Relaxed structures from a DFT study of Gd on Si's site in SiO2 (P3221)

They can include metastable forms and reference structures, such as a clean host or a free molecule. Learned potentials proposed many of the starting structures, and made any amorphous part.

A periodic cell (GdO48Si23, charge +2, atomic moments summing to 0.8 μB), relaxed in r2SCAN:
72
Lattice="-4.9196 -8.521 0 -9.8392 0 0 0 0 -10.8317" pbc="T T T"
Si -8.688 -6.354 -10.824
Si -1.145 -1.94 -10.728
O -12.005 -5.743 -10.278
O -7.239 -6.1 -10.167
O -7.299 -2.879 -10.024
O -4.912 -1.715 -10.017
O -2.376 -2.507 -9.869
O -9.672 -1.757 -9.755
O -9.723 -6.927 -9.743
O -4.65 -6.411 -9.74
Si -11.197 -6.618 -9.14
Si -6.13 -6.299 -9.075
Si -8.555 -2.797 -9.022
Si -3.718 -2.178 -9.048
O -12.048 -7.923 -8.813
O -9.253 -4.21 -8.689
O -6.295 -7.737 -8.275
O -4.124 -3.498 -8.215
O -3.4 -0.982 -8.018
Gd -8.908 -0.073 -7.97
O -6.143 -5.155 -7.941
O -11.055 -5.762 -7.762
O -8.253 -2.025 -7.671
Si -7.348 -8.514 -7.25
Si -10.053 -4.589 -7.318
Si -4.948 -4.385 -7.181
O -10.896 -3.338 -6.717
O -3.971 -5.498 -6.508
O -8.249 -7.509 -6.419
O -12.007 -8.309 -6.302
O -1.319 -0.778 -6.342
O -9.035 -5.028 -6.143
O -5.578 -3.515 -5.981
O -13.237 -7.918 -5.798
Si -10.836 -2.197 -5.593
Si -8.453 -6.303 -5.37
Si -13.299 -6.309 -5.229
O -9.433 -1.979 -4.866
O -6.991 -5.972 -4.765
O -11.849 -5.915 -4.742
Si -5.568 -2.604 -4.702
O -4.479 -1.402 -4.73
O -2.095 -2.522 -4.432
O -9.423 -6.742 -4.152
O -4.534 -6.448 -4.061
O -6.969 -2.297 -4.101
Si -3.397 -2.03 -3.676
Si -8.498 -2.179 -3.577
Si -10.878 -6.43 -3.531
Si -6.063 -6.399 -3.528
O -4.498 -3.366 -3.402
O -6.492 -7.807 -2.884
O -11.474 -7.761 -2.847
O -8.856 -3.556 -2.837
O -8.577 -0.903 -2.595
O -10.888 -5.203 -2.489
O -6.124 -5.218 -2.423
O -3.192 -1.26 -2.315
Si -5.14 -4.063 -1.931
Si -12.55 -8.377 -1.8
Si -9.896 -4.166 -1.76
Si -7.362 -8.469 -1.69
O -5.911 -2.813 -1.356
O -8.487 -7.455 -1.166
O -13.47 -7.195 -1.19
O -10.721 -2.942 -1.121
O -4.041 -4.629 -0.911
O -9.099 -4.94 -0.615
O -6.887 -0.587 -0.568
O -1.498 -0.466 -0.483
Si -3.601 -5.99 -0.118
Si -6.259 -1.963 -0.021

A periodic cell (GdO108Si53, charge +2, atomic moments summing to 0.8 μB), relaxed in r2SCAN:
162
Lattice="7.3794 -4.2605 -10.8317 0 8.521 -10.8317 7.3794 4.2605 10.8317" pbc="T T T"
Gd 8.507 4.317 -18.82
O 5.946 3.575 -17.03
O 9.027 5.019 -16.652
Si 6.288 2.14 -16.335
O 7.711 2.384 -15.626
O 7.721 6.286 -14.922
Si 8.615 2.026 -14.35
Si 6.209 6.338 -14.343
Si 11.271 6.29 -14.322
O 5.841 4.862 -13.813
O 10.58 4.92 -13.818
O 8.1 0.664 -13.68
O 8.652 3.229 -13.281
O 6.197 7.435 -13.166
O 11.441 7.262 -13.055
Si 4.816 4.267 -12.703
Si 7.041 0.042 -12.629
Si 9.63 4.344 -12.632
O 3.873 5.48 -12.23
O 6.115 1.205 -12.014
O 8.727 5.509 -11.993
O 10.567 3.703 -11.48
O 7.869 -0.616 -11.413
O 5.625 3.696 -11.423
O 3.067 7.831 -11.433
O 8.064 7.965 -11.373
O 13.227 8.056 -11.311
Si 8.648 -1.908 -10.882
Si 3.662 6.417 -10.934
Si 6.138 2.294 -10.811
Si 11.093 2.328 -10.827
Si 8.58 6.558 -10.768
Si 13.659 6.623 -10.688
O 7.626 2.473 -10.216
O 5.044 6.699 -10.166
O 10.015 6.791 -10.071
O 2.619 5.617 -9.991
O 10.088 1.786 -9.694
O 7.53 5.975 -9.686
O 12.524 6.045 -9.706
O 7.716 -2.522 -9.641
O 5.192 1.793 -9.598
Si 6.194 -2.233 -9.089
Si 3.704 1.961 -8.995
Si 8.635 2.018 -9.041
Si 1.355 5.809 -9.027
Si 6.082 6.25 -9.02
Si 11.095 6.269 -8.999
O 2.953 9.249 -8.791
O 8.043 9.154 -8.516
O 8.137 0.638 -8.364
O 5.537 4.916 -8.301
O 10.613 4.894 -8.319
O 13.28 9.118 -8.349
O 6.256 -1.129 -7.933
O 8.708 3.137 -7.883
O 6.207 7.393 -7.891
O 11.268 7.408 -7.855
O 3.73 3.076 -7.813
O 1.704 6.602 -7.695
Si 7.168 8.537 -7.302
Si 7.33 -0.152 -7.232
Si 4.82 4.062 -7.158
Si 9.656 4.238 -7.19
Si 12.247 8.493 -7.216
O 13.728 5.309 -6.689
O 11.153 1.092 -6.641
O 6.257 9.672 -6.618
O 8.711 5.37 -6.527
O 11.377 9.648 -6.542
O 8.392 -1.086 -6.419
O 5.94 3.282 -6.321
O 6.525 0.748 -6.2
O 8.156 7.92 -6.169
O 2.908 8.871 -6.159
O 3.258 -0.658 -6.072
O 0.813 3.574 -6.123
O 10.577 3.578 -6.04
O 4.06 4.979 -6.043
Si 11.14 2.186 -5.45
Si 8.682 6.574 -5.463
Si 3.804 -2.007 -5.394
Si 1.304 2.202 -5.431
Si 6.357 2.092 -5.339
Si 8.855 -1.918 -5.142
O 2.79 2.405 -4.832
O 12.619 2.396 -4.849
O 10.13 6.811 -4.812
O 5.176 7.077 -4.794
O 5.237 -1.731 -4.711
O 7.754 2.503 -4.667
Si 4.134 5.834 -4.728
O 10.264 -1.501 -4.556
O 12.576 5.98 -4.403
O 10.149 10.258 -4.271
O 10.191 1.666 -4.242
O 5.26 1.823 -4.188
O 7.648 6.169 -4.247
O 5.284 10.269 -4.235
O 2.753 6.054 -4.033
Si 11.153 6.253 -3.688
Si 6.242 6.592 -3.65
Si 8.683 10.546 -3.662
Si 3.764 1.982 -3.623
Si 13.593 1.995 -3.631
Si 8.767 1.936 -3.545
O 5.227 5.192 -3.366
O 10.597 4.886 -3.04
O 8.157 9.171 -2.984
O 8.2 0.542 -2.946
O 3.291 0.635 -2.892
O 13.15 0.616 -2.915
O 3.741 3.213 -2.551
O 13.534 3.181 -2.529
O 11.306 7.362 -2.53
O 8.709 11.705 -2.535
O 8.84 3.043 -2.377
O 6.266 7.49 -2.341
Si 4.646 4.368 -1.928
Si 2.265 0.013 -1.805
Si 7.201 0.044 -1.763
Si 9.722 4.275 -1.828
Si 12.266 0.022 -1.705
Si 7.301 8.617 -1.737
O 6.319 1.288 -1.254
O 11.214 1.132 -1.189
O 1.365 1.205 -1.175
O 8.744 5.397 -1.208
O 3.784 5.49 -1.197
O 5.825 3.82 -0.984
O 6.493 9.818 -1.046
O 10.691 3.698 -0.667
O 8.205 7.888 -0.642
Si 11.094 2.269 -0.051
Si 6.219 2.451 -0.145
Si 8.649 6.476 -0.001
O 2.688 2.824 0.528
O 12.567 2.44 0.6
O 7.633 2.659 0.599
O 5.174 6.792 0.647
O 10.095 6.695 0.663
O 5.113 2.019 0.938
O 7.656 11.106 1.019
O 10.065 1.789 1.089
O 7.596 5.951 1.106
Si 3.658 2.101 1.64
Si 8.602 2.03 1.737
Si 6.146 6.163 1.783
O 7.982 8.697 2.177
O 5.583 4.75 2.316
O 10.59 4.822 2.457
O 3.765 3.024 2.971
O 8.723 3.053 2.978
O 6.189 7.138 3.077
Si 7.182 8.318 3.546
Si 4.703 4.192 3.559
Si 9.658 4.194 3.618
O 8.7 5.307 4.278
O 5.66 3.636 4.744
Si 6.226 2.266 5.375
O 7.705 2.495 5.977
O 7.709 6.069 6.627

A periodic cell (GdO48Si23, charge +3), relaxed in HSE06:
72
Lattice="-4.9196 -8.521 0 -9.8392 0 0 0 0 -10.8317" pbc="T T T"
Si -8.652 -6.284 -10.786
Si -6.189 -2.181 -10.781
O -12.033 -5.726 -10.177
O -7.276 -5.88 -10.051
O -9.585 -2.132 -10.061
O -4.783 -1.831 -10.107
O -7.115 -3.054 -9.796
O -2.317 -2.702 -9.84
O -9.709 -6.771 -9.661
O -4.709 -6.188 -9.706
Gd -9.137 -0.028 -9.06
Si -11.101 -6.344 -9.016
Si -6.171 -6.101 -8.955
Si -8.476 -2.824 -8.972
Si -3.632 -2.204 -9.047
O -11.902 -7.764 -8.518
O -9.039 -4.181 -8.352
O -6.275 -7.624 -8.292
O -3.268 -0.897 -8.196
O -4.102 -3.394 -8.085
O -8.399 -1.619 -7.951
O -6.091 -5.069 -7.753
O -11.085 -5.487 -7.679
Si -7.38 -8.407 -7.279
O -11.94 -7.954 -7.121
Si -10.016 -4.431 -7.079
Si -4.933 -4.22 -7.009
O -13.293 -7.66 -6.762
O -8.403 -7.373 -6.624
O -10.797 -3.108 -6.618
O -3.924 -5.143 -6.17
O -1.511 -0.602 -6.197
O -5.72 -3.29 -5.956
O -9.208 -5.023 -5.829
Si -13.365 -6.53 -5.485
Si -10.831 -1.964 -5.494
Si -8.563 -6.408 -5.329
O -11.942 -6.507 -4.789
O -9.418 -1.715 -4.787
O -7.087 -6.171 -4.747
O -4.454 -1.313 -4.658
Si -5.59 -2.465 -4.629
O -4.638 -6.989 -4.423
O -2.043 -2.409 -4.323
O -9.479 -7.041 -4.155
O -6.962 -2.144 -3.963
Si -6.014 -6.634 -3.659
Si -3.381 -1.963 -3.614
Si -10.93 -6.685 -3.547
Si -8.519 -2.102 -3.517
O -4.504 -3.285 -3.397
O -8.907 -3.539 -2.916
O -6.459 -7.914 -2.793
O -10.895 -5.298 -2.735
O -5.857 -5.381 -2.643
O -11.438 -7.838 -2.529
O -8.615 -0.948 -2.386
O -3.249 -1.263 -2.2
Si -5.085 -4.146 -2.029
Si -9.963 -4.264 -1.941
Si -12.539 -8.506 -1.577
Si -2.397 -0.018 -1.587
O -10.938 -3.142 -1.307
O -5.981 -3.064 -1.291
O -3.924 -4.698 -1.052
O -8.349 -7.495 -0.962
O -13.456 -7.397 -0.777
O -9.178 -4.996 -0.74
O -1.427 -0.64 -0.423
O -6.963 -0.801 -0.33
Si -3.604 -5.929 -0.075
Si -11.021 -2.209 -0.021

A periodic cell (GdO48Si23, charge +2, net moment 1 μB), relaxed in HSE06:
72
Lattice="-4.9196 -8.521 0 -9.8392 0 0 0 0 -10.8317" pbc="T T T"
Si -10.779 -2.066 -10.555
O -7.339 -5.976 -10.239
O -12.095 -5.755 -10.211
O -7.152 -2.634 -9.972
O -4.718 -1.779 -10.047
O -9.769 -6.865 -9.728
O -4.753 -6.507 -9.66
O -2.19 -2.439 -9.642
O -9.549 -1.544 -9.487
Si -11.2 -6.492 -9.063
Si -6.27 -6.174 -9.113
Si -3.62 -2.187 -8.956
Si -8.336 -2.566 -8.946
O -12.063 -7.713 -8.515
O -8.992 -3.947 -8.542
O -6.529 -7.535 -8.228
O -6.165 -4.938 -8.106
O -3.99 -3.512 -8.108
Gd -14 -8.189 -7.92
O -3.446 -0.96 -7.929
O -10.957 -5.47 -7.827
O -7.948 -1.745 -7.498
Si -9.902 -4.414 -7.27
Si -7.445 -8.431 -7.181
Si -4.932 -4.421 -7.192
O -6.584 -1.618 -7.076
O -4.138 -5.77 -6.652
O -10.624 -3.132 -6.622
O -1.251 -0.614 -6.41
O -8.402 -7.578 -6.249
O -8.895 -5.007 -6.18
O -5.525 -3.696 -5.901
O -13.107 -8.001 -5.754
Si -6.225 -2.283 -5.538
Si -1.215 -2.031 -5.542
Si -13.369 -6.407 -5.271
Si -8.49 -6.274 -5.295
O -2.692 -2.337 -5.015
O -11.988 -5.784 -4.808
O -7.02 -6.051 -4.707
O -7.567 -2.446 -4.718
O -5.113 -1.493 -4.662
O -10.042 -1.819 -4.326
O -4.579 -6.616 -4.104
O -9.55 -6.486 -4.115
Si -3.814 -2.121 -3.875
Si -8.639 -2.093 -3.57
Si -6.067 -6.41 -3.473
Si -10.996 -6.087 -3.539
O -4.154 -3.555 -3.204
O -6.498 -7.751 -2.731
O -11.488 -7.334 -2.673
O -10.988 -4.713 -2.685
O -3.274 -1.181 -2.693
O -8.252 -0.804 -2.704
O -8.749 -3.366 -2.6
O -6.048 -5.194 -2.439
Si -5.032 -4.058 -1.945
Si -12.423 -8.266 -1.764
Si -2.39 -0.215 -1.763
Si -9.774 -4.232 -1.723
O -5.846 -2.798 -1.383
O -9.11 -5.58 -1.191
O -13.513 -7.314 -1.031
O -8.319 -8.004 -0.755
O -1.286 -0.958 -0.823
O -4.161 -4.691 -0.736
O -6.635 -0.47 -0.602
O -10.225 -3.375 -0.438
Si -8.689 -6.613 -0.056
Si -6.06 -1.882 -0.088
Si -3.682 -6.05 -0.037

A periodic cell (GdO48Si23, charge +1), relaxed in HSE06:
72
Lattice="-4.9196 -8.521 0 -9.8392 0 0 0 0 -10.8317" pbc="T T T"
Si -10.784 -2.063 -10.558
O -7.294 -5.998 -10.229
O -12.067 -5.712 -10.241
O -7.195 -2.624 -9.975
O -4.758 -1.768 -10.02
O -9.738 -6.852 -9.785
O -2.231 -2.431 -9.69
O -4.72 -6.469 -9.627
O -9.586 -1.562 -9.477
Si -11.185 -6.527 -9.128
Si -6.236 -6.184 -9.08
Si -3.639 -2.188 -8.953
Si -8.372 -2.557 -8.936
O -12.026 -7.79 -8.692
O -9.008 -3.961 -8.553
O -6.5 -7.545 -8.2
O -6.163 -4.943 -8.069
O -3.994 -3.51 -8.098
O -10.934 -5.546 -7.85
O -3.448 -0.952 -7.939
Gd -13.882 -8.139 -7.762
O -7.951 -1.779 -7.48
Si -9.909 -4.464 -7.287
Si -7.423 -8.452 -7.177
Si -4.915 -4.436 -7.158
O -6.565 -1.662 -7.094
O -4.13 -5.771 -6.634
O -10.647 -3.197 -6.623
O -1.274 -0.68 -6.405
O -8.368 -7.605 -6.224
O -8.886 -5.046 -6.204
O -5.505 -3.681 -5.879
O -13.213 -8.012 -5.758
Si -6.216 -2.271 -5.536
Si -1.23 -2.086 -5.547
Si -13.365 -6.527 -5.255
Si -8.478 -6.29 -5.287
O -2.707 -2.4 -5.022
O -11.991 -5.812 -4.803
O -7.019 -6.029 -4.692
O -7.562 -2.432 -4.719
O -5.106 -1.486 -4.65
O -10.068 -1.888 -4.32
O -9.541 -6.492 -4.11
O -4.548 -6.414 -4.02
Si -3.81 -2.135 -3.875
Si -11.002 -6.085 -3.557
Si -8.642 -2.065 -3.586
Si -6.045 -6.352 -3.457
O -4.18 -3.54 -3.172
O -6.461 -7.724 -2.742
O -10.949 -4.705 -2.7
O -3.213 -1.18 -2.729
O -8.274 -0.763 -2.728
O -11.467 -7.313 -2.639
O -8.723 -3.318 -2.582
O -6.127 -5.158 -2.386
Si -5.063 -4.052 -1.921
Si -12.435 -8.244 -1.769
Si -2.348 -0.203 -1.792
Si -9.749 -4.213 -1.734
O -5.852 -2.777 -1.36
O -9.05 -5.548 -1.208
O -13.519 -7.297 -1.022
O -8.288 -7.99 -0.795
O -1.262 -0.955 -0.839
O -4.177 -4.689 -0.726
O -6.652 -0.465 -0.617
O -10.23 -3.376 -0.444
Si -8.639 -6.598 -0.086
Si -6.094 -1.866 -0.069
Si -3.672 -6.038 -0.018

A periodic cell (GdO48Si23, charge -1), relaxed in HSE06:
72
Lattice="-4.9196 -8.521 0 -9.8392 0 0 0 0 -10.8317" pbc="T T T"
Si -13.404 -6.225 -10.804
Si -6.16 -1.986 -10.759
O -9.517 -2.071 -10.396
O -11.894 -5.946 -10.323
O -6.967 -5.937 -10.17
O -4.693 -1.717 -10.15
O -2.219 -2.545 -9.786
O -9.409 -6.7 -9.72
O -7.138 -2.553 -9.605
O -4.509 -6.608 -9.542
Si -10.929 -6.633 -9.195
Si -8.686 -2.55 -9.091
Si -3.615 -2.201 -9.061
O -11.44 -8.076 -8.866
Si -5.988 -6.348 -8.937
O -9.156 -4.027 -8.6
O -6.472 -7.741 -8.294
O -4.109 -3.521 -8.294
O -3.413 -1.031 -7.988
O -10.968 -5.684 -7.855
O -8.993 -1.596 -7.887
O -6.015 -5.177 -7.82
Si -10.025 -4.492 -7.312
Si -7.381 -8.52 -7.222
Gd -7.79 -0.006 -7.219
Si -5.107 -4.027 -7.129
O -4.058 -6.919 -6.571
O -10.931 -3.338 -6.625
O -6.046 -2.829 -6.587
O -8.337 -7.489 -6.459
O -9.033 -5 -6.143
O -1.556 -0.777 -6.144
O -4.247 -4.496 -5.838
O -6.518 -0.442 -5.568
Si -10.906 -2.171 -5.506
Si -8.536 -6.323 -5.382
Si -3.765 -5.973 -5.357
Si -6.006 -1.886 -5.243
O -9.425 -1.912 -4.903
O -12.059 -5.968 -4.837
O -7.14 -5.983 -4.657
O -4.486 -1.822 -4.72
O -9.613 -6.809 -4.292
O -2.043 -2.585 -4.272
O -4.599 -6.466 -4.059
O -6.972 -2.576 -4.118
Si -11.08 -6.537 -3.684
Si -8.483 -2.295 -3.639
Si -3.48 -2.312 -3.584
Si -6.094 -6.404 -3.508
O -9.05 -3.652 -2.995
O -6.479 -7.858 -2.939
O -11.621 -7.846 -2.929
O -4.077 -3.628 -2.871
O -10.923 -5.426 -2.527
O -8.55 -1.108 -2.537
O -3.385 -1.147 -2.467
O -6.101 -5.303 -2.335
Si -9.993 -4.306 -1.871
Si -7.629 0 -1.805
Si -2.483 0 -1.803
Si -5.071 -4.215 -1.742
O -11.027 -3.217 -1.283
O -13.469 -7.411 -1.074
O -8.308 -7.375 -1.142
O -6.003 -3.094 -1.088
O -9.003 -4.895 -0.739
O -6.705 -0.676 -0.677
O -1.562 -0.664 -0.665
O -4.132 -4.868 -0.614
Si -11.016 -2.121 -0.105
Si -8.404 -6.209 -0.025

A periodic cell (GdO48Si23, net moment 1 μB), relaxed in HSE06:
72
Lattice="-4.9196 -8.521 0 -9.8392 0 0 0 0 -10.8317" pbc="T T T"
Si -13.434 -6.231 -10.808
Si -6.128 -1.97 -10.813
O -9.555 -2.048 -10.428
O -11.922 -5.978 -10.316
O -7.012 -5.939 -10.144
O -4.699 -1.687 -10.141
O -2.232 -2.541 -9.784
O -9.45 -6.721 -9.729
O -7.131 -2.576 -9.668
O -4.544 -6.622 -9.555
Si -8.668 -2.672 -9.262
Si -10.964 -6.645 -9.184
Si -3.629 -2.197 -9.049
Si -6.011 -6.357 -8.933
O -11.485 -8.075 -8.784
O -9.094 -4.014 -8.513
O -6.465 -7.759 -8.279
O -4.14 -3.52 -8.305
O -9.147 -1.617 -8.075
O -3.414 -1.043 -7.963
O -10.975 -5.657 -7.872
O -6.027 -5.194 -7.807
Si -10.042 -4.51 -7.261
Si -2.467 -0.002 -7.203
Si -5.12 -4.036 -7.129
Gd -7.773 -0.071 -7.129
O -13.776 -6.918 -6.587
O -10.907 -3.301 -6.632
O -6.063 -2.83 -6.583
O -8.341 -7.495 -6.441
O -9.058 -5.016 -6.102
O -1.524 -0.769 -6.141
O -4.246 -4.503 -5.847
Si -10.891 -2.158 -5.481
O -6.466 -0.445 -5.54
Si -8.529 -6.337 -5.352
Si -3.727 -5.961 -5.353
Si -5.966 -1.903 -5.223
O -9.366 -1.923 -4.954
O -12.03 -5.927 -4.809
O -7.125 -5.973 -4.663
O -4.438 -1.847 -4.737
O -9.597 -6.821 -4.255
O -1.995 -2.57 -4.236
O -4.59 -6.494 -4.093
O -6.939 -2.576 -4.098
Si -11.064 -6.526 -3.657
Si -8.458 -2.297 -3.642
Si -3.452 -2.316 -3.571
Si -6.077 -6.41 -3.521
O -6.487 -7.859 -2.953
O -9.045 -3.643 -2.991
O -11.632 -7.838 -2.931
O -4.037 -3.648 -2.884
O -8.557 -1.104 -2.552
O -10.901 -5.433 -2.484
O -3.396 -1.147 -2.457
O -6.072 -5.313 -2.344
Si -9.988 -4.289 -1.86
Si -12.568 -8.507 -1.815
Si -7.43 -8.491 -1.818
Si -5.045 -4.22 -1.76
O -11.036 -3.19 -1.301
O -8.337 -7.331 -1.176
O -13.501 -7.408 -1.088
O -5.969 -3.068 -1.137
O -9.021 -4.84 -0.677
O -6.732 -0.659 -0.67
O -1.605 -0.624 -0.652
O -4.131 -4.854 -0.601
Si -1.246 -2.094 -0.135
Si -8.438 -6.206 -0.022

A periodic cell (GdO48Si23, net moment 1 μB), relaxed in HSE06:
72
Lattice="-4.9196 -8.521 0 -9.8392 0 0 0 0 -10.8317" pbc="T T T"
Si -13.418 -6.234 -10.804
Si -6.118 -1.967 -10.804
O -9.537 -2.038 -10.41
O -11.9 -5.965 -10.329
O -6.973 -5.945 -10.16
O -4.682 -1.689 -10.145
O -2.214 -2.544 -9.772
O -9.42 -6.68 -9.703
O -7.118 -2.565 -9.646
O -4.508 -6.634 -9.535
Si -10.945 -6.632 -9.19
Si -8.656 -2.664 -9.244
Si -3.617 -2.198 -9.047
Si -5.987 -6.366 -8.933
O -11.464 -8.066 -8.804
O -9.094 -4.009 -8.514
O -6.466 -7.762 -8.288
O -4.135 -3.52 -8.306
O -9.117 -1.595 -8.046
O -3.411 -1.042 -7.962
O -10.983 -5.654 -7.865
O -6.015 -5.2 -7.811
Si -10.042 -4.507 -7.259
Si -2.461 -0.002 -7.204
Si -5.113 -4.042 -7.13
Gd -7.749 -0.015 -7.143
O -13.827 -6.948 -6.565
O -10.899 -3.297 -6.625
O -6.063 -2.841 -6.586
O -8.336 -7.494 -6.441
O -9.053 -5.016 -6.105
O -1.527 -0.768 -6.136
O -4.23 -4.508 -5.852
Si -10.888 -2.152 -5.474
O -6.482 -0.458 -5.546
Si -8.527 -6.337 -5.352
Si -3.738 -5.975 -5.351
Si -5.973 -1.911 -5.226
O -9.365 -1.91 -4.946
O -12.031 -5.964 -4.828
O -7.125 -5.972 -4.657
O -4.444 -1.862 -4.737
O -9.597 -6.826 -4.259
O -1.996 -2.569 -4.232
O -4.588 -6.463 -4.064
O -6.942 -2.591 -4.101
Si -11.065 -6.539 -3.66
Si -8.459 -2.304 -3.64
Si -3.458 -2.326 -3.569
Si -6.084 -6.408 -3.509
O -9.059 -3.652 -3.006
O -6.492 -7.862 -2.949
O -11.631 -7.849 -2.929
O -4.043 -3.658 -2.876
O -10.908 -5.438 -2.491
O -3.4 -1.157 -2.451
O -8.549 -1.121 -2.538
O -6.097 -5.312 -2.329
Si -9.987 -4.299 -1.864
Si -12.564 -8.516 -1.809
Si -7.431 -8.502 -1.812
Si -5.055 -4.226 -1.751
O -11.022 -3.197 -1.286
O -8.337 -7.345 -1.159
O -13.492 -7.414 -1.079
O -5.97 -3.068 -1.127
O -9.001 -4.846 -0.692
O -6.721 -0.659 -0.664
O -1.596 -0.633 -0.651
O -4.147 -4.868 -0.592
Si -1.228 -2.097 -0.123
Si -8.414 -6.202 -0.019

A periodic cell (GdO48Si23, net moment 1 μB), relaxed in DD-RSH-CAM:
72
Lattice="-4.9196 -8.521 0 -9.8392 0 0 0 0 -10.8317" pbc="T T T"
Si -13.436 -6.259 -10.811
Si -6.13 -1.974 -10.795
O -9.605 -2.094 -10.375
O -11.954 -5.964 -10.304
O -7.027 -5.957 -10.107
O -4.744 -1.681 -10.084
O -9.475 -6.656 -9.762
O -2.29 -2.528 -9.835
O -7.17 -2.533 -9.683
O -4.56 -6.624 -9.582
Si -8.678 -2.666 -9.252
Si -10.963 -6.598 -9.209
Si -3.629 -2.154 -9.051
Si -5.994 -6.338 -8.931
O -11.463 -8.013 -8.799
O -9.073 -3.98 -8.488
O -6.441 -7.691 -8.217
O -4.11 -3.432 -8.249
O -9.081 -1.586 -8.046
O -3.35 -0.978 -8.032
O -10.953 -5.618 -7.91
O -5.948 -5.152 -7.858
Si -10.003 -4.522 -7.271
Si -2.419 -0.004 -7.202
Gd -12.629 -8.516 -7.136
Si -5.083 -4.019 -7.13
O -10.827 -3.342 -6.584
O -6.044 -2.868 -6.553
O -13.803 -6.933 -6.544
O -8.274 -7.564 -6.368
O -9.033 -5.111 -6.168
O -1.5 -0.84 -6.202
O -4.224 -4.52 -5.875
Si -10.89 -2.183 -5.477
O -6.493 -0.511 -5.539
Si -8.544 -6.384 -5.349
Si -3.762 -5.962 -5.342
Si -5.997 -1.949 -5.21
O -9.414 -1.924 -4.893
O -12.089 -5.979 -4.784
O -4.5 -1.901 -4.689
O -7.205 -5.99 -4.592
O -9.665 -6.835 -4.322
O -2.046 -2.561 -4.284
O -4.659 -6.423 -4.106
O -6.994 -2.601 -4.123
Si -11.083 -6.528 -3.666
Si -8.475 -2.285 -3.628
Si -3.462 -2.304 -3.573
Si -6.112 -6.363 -3.498
O -11.626 -7.801 -2.892
O -6.464 -7.79 -2.887
O -9.058 -3.593 -2.948
O -4.02 -3.593 -2.819
O -10.857 -5.415 -2.551
O -8.503 -1.087 -2.569
O -3.347 -1.103 -2.523
O -6.074 -5.241 -2.371
Si -9.966 -4.312 -1.865
Si -12.536 -8.517 -1.808
Si -7.39 -8.504 -1.814
Si -5.03 -4.212 -1.748
O -11.013 -3.271 -1.251
O -8.277 -7.393 -1.101
O -5.918 -3.094 -1.06
O -13.451 -7.456 -1.043
O -8.982 -4.908 -0.745
O -6.705 -0.702 -0.705
O -1.572 -0.714 -0.718
O -4.145 -4.933 -0.649
Si -1.249 -2.149 -0.138
Si -8.418 -6.225 -0.022

A periodic cell (GdO48Si23, charge -1), relaxed in DD-RSH-CAM:
72
Lattice="-4.9196 -8.521 0 -9.8392 0 0 0 0 -10.8317" pbc="T T T"
Si -13.419 -6.249 -10.811
Si -6.171 -1.997 -10.757
O -11.945 -5.938 -10.296
O -9.585 -2.117 -10.349
O -7.012 -5.952 -10.118
O -4.754 -1.706 -10.092
O -9.464 -6.658 -9.763
O -2.294 -2.527 -9.845
O -7.19 -2.529 -9.65
O -4.553 -6.602 -9.588
Si -10.953 -6.599 -9.207
Si -8.7 -2.548 -9.089
Si -3.631 -2.155 -9.063
O -11.452 -8.022 -8.856
Si -5.987 -6.323 -8.934
O -9.132 -4.006 -8.568
O -6.453 -7.672 -8.232
O -4.091 -3.43 -8.24
O -3.356 -0.964 -8.058
O -10.95 -5.648 -7.892
O -5.94 -5.139 -7.862
O -8.962 -1.587 -7.905
Si -9.993 -4.509 -7.314
Gd -7.775 -0.005 -7.22
Si -2.421 0.001 -7.222
Si -5.076 -4.01 -7.127
O -4.029 -6.928 -6.553
O -10.856 -3.377 -6.581
O -6.03 -2.866 -6.551
O -8.279 -7.555 -6.389
O -9.014 -5.091 -6.197
O -1.536 -0.847 -6.208
O -4.223 -4.516 -5.869
O -6.532 -0.497 -5.579
Si -10.905 -2.195 -5.509
Si -8.553 -6.369 -5.378
Si -3.78 -5.975 -5.358
Si -6.031 -1.92 -5.232
O -9.469 -1.917 -4.856
O -12.111 -5.993 -4.792
O -4.542 -1.863 -4.678
O -7.215 -6 -4.597
O -9.675 -6.82 -4.35
O -2.089 -2.568 -4.324
O -4.667 -6.42 -4.105
O -7.024 -2.584 -4.145
Si -11.092 -6.527 -3.686
Si -8.498 -2.272 -3.631
Si -3.486 -2.293 -3.59
Si -6.121 -6.365 -3.502
O -11.61 -7.799 -2.888
O -6.461 -7.789 -2.881
O -9.051 -3.585 -2.936
O -4.053 -3.573 -2.825
O -10.863 -5.403 -2.581
O -8.506 -1.069 -2.575
O -3.334 -1.103 -2.53
O -6.085 -5.241 -2.377
Si -9.969 -4.314 -1.867
Si -7.602 -0.001 -1.805
Si -2.451 0 -1.803
Si -5.046 -4.207 -1.746
O -11.011 -3.28 -1.241
O -8.255 -7.418 -1.079
O -13.424 -7.451 -1.036
O -5.942 -3.118 -1.033
O -8.979 -4.949 -0.785
O -4.133 -4.937 -0.675
O -6.692 -0.725 -0.72
O -1.544 -0.733 -0.723
Si -11.042 -2.16 -0.111
Si -8.41 -6.228 -0.019
